Crystal record: Y2LuRu2In (I4/mmm)

This crystal was derived from Y3Ru2In (P4/mmm) by replacing 33.3% of the Y by Lu in an ordered pattern.

Method
Structure relaxed by r2SCAN in a DFT program. Relaxed separately: PBEsol and the machine-learned potential PET-MAD-S 1.6.

Computing times, on virtual CPUs of a shared AMD EPYC server
Method | k-points | One run
r2SCAN | 7×7×7 | 91 s on 1 CPU
PBEsol | 7×7×7 | 65 s on 1 CPU
r2SCAN+SOC | 7×7×7 | 60 s on 4 CPUs
PET-MAD-S 1.6 | n/a | under 1 s on 1 CPU
One run is the wall time to compute the 12-atom cell from scratch, at fixed geometry with those k-points, plus any analysis of its bands, orbitals and charges, which differs between methods.

The density of states is a broadened average over interpolated bands, and can be 20% or more from the value at the Fermi level itself.

Properties
Property | r2SCAN | PBEsol | PET-MAD-S 1.6
Formation energy (eV/atom) | −0.498 | −0.410 | −0.518
Volume per atom (Å³) | 21.44 | 20.80 | 21.24
Bulk modulus (GPa) | n/a | 96 | 89
Density of states within 0.4 eV of E_F (states/eV per atom) | 0.47 | 0.52 | n/a
Shear modulus (GPa) | n/a | 45 | 46
Debye temperature from elasticity (K) | n/a | 271 | 275

It has no band gap in r2SCAN.

Stability
At 0 K, r2SCAN finds no imaginary vibration at the zone centre. Its r2SCAN energy of mixing from Y3Ru2In and Lu3Ru2In in the P4/mmm structure is +10 meV/atom.

Structure
The crystal is tetragonal (I4/mmm). Its primitive cell in fractional coordinates:
a, b, c = 4.863, 4.863, 11.409 Å; α, β, γ = 102.3°, 77.7°, 90°
Y 0 0 0
Y 0.5 0.5 0
Y 0.3481 0.6519 0.3037
Y 0.6519 0.3481 0.6963
Lu 0.8508 0.1492 0.2984
Lu 0.1492 0.8508 0.7016
Ru 0.9199 0.5801 0.1602
Ru 0.4199 0.0801 0.1602
Ru 0.5801 0.9199 0.8398
Ru 0.0801 0.4199 0.8398
In 0.75 0.75 0.5
In 0.25 0.25 0.5